Relaxed structures: CdHg2S3

Films of CdHg2S3 were cut with (010) or (100) faces. Each has the bulk's composition, and bare surfaces. Indices refer to the conventional cell of the ordered crystal (Imm2). On the cubic axes of the simpler crystal in which Cd and Hg aren't told apart, (010) is of the type {110} and (100) is of the type {110}. The in-plane lattice was held at the bulk's, and all atoms relaxed.

CdHg2S3 (Imm2), relaxed in r2SCAN+rVV10:
{"group": "Imm2", "cell": {"a": 4.164, "b": 12.473, "c": 5.87}, "sites": [["Cd", "2b", 0, 0.5, 0.9985], ["Hg", "4d", 0, 0.1666, 0.0004], ["S", "2a", 0, 0, 0.2537], ["S", "4d", 0, 0.3345, 0.2485]]}

The (010) surface of CdHg2S3 (Imm2), 12.4 Å film, relaxed in HSE06:
12
Lattice="4.1837 0 0 0 5.904 0 0 0 23.3489" pbc="T T F"
S 0 1.491 6.324
Hg 2.092 2.631 6.954
Cd 0 0.059 8.41
S 2.092 4.528 8.6
S 0 1.545 10.552
Hg 2.092 3.031 10.74
Hg 0 0.079 12.609
S 2.092 4.497 12.797
S 0 1.576 14.749
Cd 2.092 3.011 14.939
Hg 0 5.583 16.395
S 2.092 4.443 17.024

The (010) surface of CdHg2S3 (Imm2), 12.4 Å film, relaxed in PBEsol:
12
Lattice="4.1481 0 0 0 5.8512 0 0 0 23.3489" pbc="T T F"
S 0 1.472 6.352
Hg 2.074 2.596 7.039
Cd 0 0.068 8.429
S 2.074 4.502 8.644
S 0 1.529 10.551
Hg 2.074 2.998 10.756
Hg 0 0.072 12.593
S 2.074 4.454 12.798
S 0 1.577 14.705
Cd 2.074 2.994 14.92
Hg 0 5.521 16.31
S 2.074 4.398 16.997

The (010) surface of CdHg2S3 (Imm2), 12.4 Å film, relaxed in r2SCAN:
12
Lattice="4.1856 0 0 0 5.9026 0 0 0 23.3489" pbc="T T F"
S 0 1.489 6.312
Hg 2.093 2.617 6.996
Cd 0 0.057 8.392
S 2.093 4.538 8.62
S 0 1.549 10.528
Hg 2.093 3.032 10.772
Hg 0 0.081 12.577
S 2.093 4.5 12.821
S 0 1.587 14.729
Cd 2.093 3.008 14.957
Hg 0 5.568 16.353
S 2.093 4.44 17.037

The (010) surface of CdHg2S3 (Imm2), 12.4 Å film, relaxed in r2SCAN+rVV10:
12
Lattice="4.164 0 0 0 5.8701 0 0 0 23.3489" pbc="T T F"
S 0 1.48 6.318
Hg 2.082 2.603 7.038
Cd 0 0.055 8.389
S 2.082 4.514 8.655
S 0 1.544 10.516
Hg 2.082 3.012 10.802
Hg 0 0.077 12.547
S 2.082 4.479 12.833
S 0 1.579 14.694
Cd 2.082 2.99 14.96
Hg 0 5.538 16.311
S 2.082 4.415 17.031

The (100) surface of CdHg2S3 (Imm2), 12.4 Å film, relaxed in HSE06:
36
Lattice="12.5373 0 0 0 5.904 0 0 0 23.3703" pbc="T T F"
S 2.083 4.37 6.292
S 6.269 4.442 6.329
S 10.454 4.37 6.292
Cd 0 3.221 6.962
Hg 4.203 3.265 6.968
Hg 8.335 3.265 6.968
Hg 2.104 5.848 8.314
Hg 10.433 5.848 8.314
Cd 6.269 5.85 8.437
S 0 1.386 8.635
S 4.179 1.394 8.626
S 8.358 1.394 8.626
S 2.075 4.358 10.55
S 6.269 4.366 10.567
S 10.463 4.358 10.55
Cd 0 2.881 10.748
Hg 4.163 2.904 10.795
Hg 8.374 2.904 10.795
Cd 6.269 5.833 12.622
Hg 2.105 5.856 12.575
Hg 10.432 5.856 12.575
S 0 1.414 12.803
S 4.194 1.406 12.82
S 8.343 1.406 12.82
S 2.09 4.346 14.744
S 6.269 4.338 14.735
S 10.448 4.346 14.744
Cd 0 2.898 14.934
Hg 4.165 2.896 15.056
Hg 8.373 2.896 15.056
Hg 2.066 0.313 16.403
Cd 6.269 0.269 16.408
Hg 10.471 0.313 16.403
S 0 1.49 17.041
S 4.185 1.418 17.079
S 8.352 1.418 17.079

The (100) surface of CdHg2S3 (Imm2), 12.4 Å film, relaxed in PBEsol:
36
Lattice="12.4271 0 0 0 5.8512 0 0 0 23.3703" pbc="T T F"
S 2.058 4.331 6.315
S 10.369 4.331 6.315
S 6.214 4.409 6.357
Hg 4.161 3.25 7.047
Hg 8.266 3.25 7.047
Cd 0 3.21 7.057
Hg 2.083 5.781 8.341
Hg 10.344 5.781 8.341
Cd 6.214 5.792 8.452
S 0 1.366 8.689
S 4.143 1.371 8.671
S 8.284 1.371 8.671
S 2.052 4.319 10.55
S 6.214 4.331 10.563
S 10.375 4.319 10.55
Cd 0 2.855 10.771
Hg 4.127 2.881 10.807
Hg 8.3 2.881 10.807
Hg 2.086 5.806 12.564
Cd 6.214 5.781 12.599
Hg 10.341 5.806 12.564
S 0 1.406 12.807
S 4.162 1.393 12.82
S 8.265 1.393 12.82
S 2.07 4.296 14.699
S 6.214 4.292 14.681
S 10.357 4.296 14.699
Cd 0 2.866 14.919
Hg 4.131 2.856 15.029
Hg 8.296 2.856 15.029
Hg 2.052 0.324 16.324
Cd 6.214 0.284 16.313
Hg 10.375 0.324 16.324
S 0 1.483 17.013
S 4.155 1.405 17.055
S 8.272 1.405 17.055

The (100) surface of CdHg2S3 (Imm2), 12.4 Å film, relaxed in r2SCAN:
36
Lattice="12.5388 0 0 0 5.9026 0 0 0 23.3703" pbc="T T F"
S 2.085 4.34 6.268
S 10.454 4.34 6.268
S 6.269 4.453 6.321
Cd 0 3.233 7.018
Hg 4.218 3.267 7.025
Hg 8.321 3.267 7.025
Hg 2.115 5.866 8.244
Hg 10.424 5.866 8.244
Cd 6.269 5.852 8.43
S 0 1.374 8.664
S 4.181 1.387 8.67
S 8.357 1.387 8.67
S 2.067 4.348 10.511
S 10.472 4.348 10.511
S 6.269 4.358 10.55
Cd 0 2.877 10.776
Hg 4.151 2.921 10.865
Hg 8.388 2.921 10.865
Hg 2.118 5.872 12.506
Hg 10.421 5.872 12.506
Cd 6.269 5.828 12.594
S 0 1.407 12.82
S 4.203 1.397 12.859
S 8.336 1.397 12.859
S 2.088 4.338 14.701
S 6.269 4.325 14.707
S 10.451 4.338 14.701
Cd 0 2.901 14.94
Hg 4.154 2.915 15.127
Hg 8.385 2.915 15.127
Hg 2.051 0.316 16.346
Hg 10.487 0.316 16.346
Cd 6.269 0.282 16.352
S 0 1.502 17.049
S 4.184 1.389 17.102
S 8.354 1.389 17.102

The (100) surface of CdHg2S3 (Imm2), 12.4 Å film, relaxed in r2SCAN+rVV10:
36
Lattice="12.473 0 0 0 5.8701 0 0 0 23.3703" pbc="T T F"
S 2.082 4.305 6.272
S 10.391 4.305 6.272
S 6.237 4.436 6.34
Cd 0 3.221 7.053
Hg 4.205 3.244 7.083
Hg 8.268 3.244 7.083
Hg 2.108 5.841 8.223
Hg 10.365 5.841 8.223
Cd 6.237 5.826 8.443
S 0 1.358 8.688
S 4.155 1.376 8.722
S 8.318 1.376 8.722
S 2.055 4.321 10.489
S 6.237 4.328 10.549
S 10.418 4.321 10.489
Cd 0 2.861 10.791
Hg 4.125 2.917 10.914
Hg 8.348 2.917 10.914
Hg 2.111 5.852 12.456
Hg 10.362 5.852 12.456
Cd 6.237 5.796 12.579
S 0 1.393 12.821
S 4.181 1.386 12.882
S 8.292 1.386 12.882
S 2.081 4.312 14.648
S 10.392 4.312 14.648
S 6.237 4.293 14.683
Cd 0 2.891 14.927
Hg 4.128 2.906 15.147
Hg 8.345 2.906 15.147
Hg 2.031 0.309 16.287
Cd 6.237 0.286 16.317
Hg 10.442 0.309 16.287
S 0 1.501 17.03
S 4.154 1.37 17.098
S 8.319 1.37 17.098
